Computed properties of Na2HgSiO4 (C2221)

This crystal was built from Na2CdSiO4 (C2221; itself made from LiAlO2 by substitution) by replacing Cd by Hg.

Structure relaxed by r2SCAN in the program VASP. Also run on that structure: the hybrid HSE06@PBE (GPAW). Relaxed separately: PBEsol (VASP).

Computing times, on virtual CPUs of a shared Intel Xeon server
Method | k-points | One run
r2SCAN (VASP) | 5×5×4 | not given
PBEsol (VASP) | 5×5×4 | not given
LAK (VASP) | 5×5×4 | not given
HSE06@PBE (GPAW) | 3×3×2 | 3.2 min on 6 CPUs
One run is the wall time to compute the 16-atom cell from scratch, at fixed geometry with those k-points, plus any analysis of its bands, orbitals and charges, which differs between methods.

Spin-orbit coupling is left out of the properties listed below, though the crystal holds Hg.

data_Na2HgSiO4
_symmetry_space_group_name_H-M 'C2221'
_symmetry_Int_Tables_number 20
_cell_length_a 7.82
_cell_length_b 8.361
_cell_length_c 7.057
_cell_angle_alpha 90
_cell_angle_beta 90
_cell_angle_gamma 90
loop_
_atom_site_label
_atom_site_fract_x
_atom_site_fract_y
_atom_site_fract_z
O1 0.3008 0.001 0.305
O2 0.0612 0.158 0.502
Na1 0 0.692 0.25
Na2 0.1898 0 0
Si1 0.813 0 0
Hg1 0 0.3037 0.25

Na has 4 O at 2.21 to 2.37 Å; Si has 4 O at 1.64 to 1.65 Å; Hg has 4 O at 2.21 to 2.30 Å.

Band gap (eV): r2SCAN gives 2.02, HSE06@PBE gives 3.13, PBEsol gives 1.63
Formation energy (eV/atom): r2SCAN gives −1.989, PBEsol gives −1.858
Volume per atom (Å³): r2SCAN gives 14.42, PBEsol gives 14.54
Harmonic-mean electron mass (m_e): r2SCAN gives 0.487, PBEsol gives 0.460

In r2SCAN the gap is indirect; the valence edge is mainly O p; the conduction edge is mainly Hg s, O p and O s.

At 0 K, the machine-learned potential MACE-MPA-0 finds no imaginary vibration in a supercell of 64 atoms.